Relaxed structures: YFeO3

Films of YFeO3 with (100) faces were cut to different thicknesses. Each has the bulk's composition, and bare surfaces. The in-plane lattice was held at the bulk's, and all atoms relaxed.

YFeO3 (Pnma), spin-polarized, relaxed in PBEsol:
{"group": "Pnma", "cell": {"a": 5.542, "b": 7.365, "c": 5.131}, "sites": [["Fe", "4a", 0, 0, 0], ["O", "4c", 0.0267, 0.75, 0.0995], ["O", "8d", 0.1974, 0.5494, 0.6938], ["Y", "4c", 0.0765, 0.25, 0.4777]]}

The (100) surface of YFeO3 (Pnma), 5.5 Å film, spin-polarized, relaxed in PBEsol:
20
Lattice="7.3644 0 0 0 5.1322 0 0 0 17.9569" pbc="T T F"
O 3.851 3.497 6.695
O 7.196 3.497 6.695
Y 1.841 2.675 7.312
O 5.523 0.444 7.533
Fe 3.732 5.064 7.605
Fe 7.315 5.064 7.605
O 1.841 4.819 7.658
Y 5.523 2.689 7.948
O 0.326 1.523 8.551
O 3.356 1.523 8.551
O 4.008 4.089 9.406
O 7.039 4.089 9.406
Y 1.841 0.122 10.009
O 5.523 2.253 10.299
Fe 0.049 2.498 10.351
Fe 3.633 2.498 10.351
O 1.841 3.01 10.424
Y 5.523 0.109 10.645
O 0.169 0.931 11.262
O 3.513 0.931 11.262

The (100) surface of YFeO3 (Pnma), 8.3 Å film, spin-polarized, relaxed in PBEsol:
30
Lattice="7.3644 0 0 0 5.1322 0 0 0 20.7255" pbc="T T F"
O 3.829 3.492 6.71
O 7.217 3.492 6.71
Y 1.841 2.705 7.348
O 5.523 0.538 7.359
O 1.841 4.887 7.62
Fe 3.763 5.088 7.609
Fe 7.284 5.088 7.609
Y 5.523 2.672 7.96
O 0.346 1.574 8.689
O 3.336 1.574 8.689
O 4.044 4.118 9.359
O 7.003 4.118 9.359
Y 1.841 0.16 9.916
O 5.523 2.026 10.237
Fe 0 2.566 10.363
Fe 3.682 2.566 10.363
O 1.841 3.106 10.488
Y 5.523 4.972 10.809
O 0.361 1.015 11.367
O 3.321 1.015 11.367
O 4.029 3.558 12.037
O 7.018 3.558 12.037
Y 1.841 2.46 12.766
Fe 0.081 0.044 13.116
Fe 3.601 0.044 13.116
O 5.523 0.245 13.105
Y 5.523 2.428 13.377
O 1.841 4.595 13.366
O 0.147 1.64 14.015
O 3.535 1.64 14.015

The (100) surface of YFeO3 (Pnma), 11.1 Å film, spin-polarized, relaxed in PBEsol:
40
Lattice="7.3644 0 0 0 5.1322 0 0 0 23.4941" pbc="T T F"
O 3.849 3.467 6.649
O 7.198 3.467 6.649
Y 1.841 2.655 7.241
O 5.523 0.475 7.298
Fe 3.756 5.053 7.532
Fe 7.291 5.053 7.532
O 1.841 4.812 7.567
Y 5.523 2.629 7.899
O 0.337 1.509 8.536
O 3.345 1.509 8.536
O 4.06 4.133 9.343
O 6.987 4.133 9.343
Y 1.841 0.168 9.855
O 5.523 2.041 10.169
Fe 3.702 2.579 10.323
Fe 7.344 2.579 10.323
O 1.841 3.083 10.38
Y 5.523 5.031 10.845
O 0.368 1.039 11.371
O 3.315 1.039 11.371
O 4.05 3.605 12.123
O 6.997 3.605 12.123
Y 1.841 2.465 12.649
O 5.523 0.517 13.114
Fe 0.02 0.013 13.171
Fe 3.662 0.013 13.171
O 1.841 4.607 13.325
Y 5.523 2.734 13.639
O 0.377 1.567 14.151
O 3.305 1.567 14.151
O 4.019 4.075 14.958
O 7.027 4.075 14.958
Y 1.841 0.062 15.595
O 5.523 2.246 15.927
Fe 0.074 2.487 15.962
Fe 3.609 2.487 15.962
O 1.841 3.042 16.196
Y 5.523 0.089 16.253
O 0.166 0.901 16.845
O 3.516 0.901 16.845
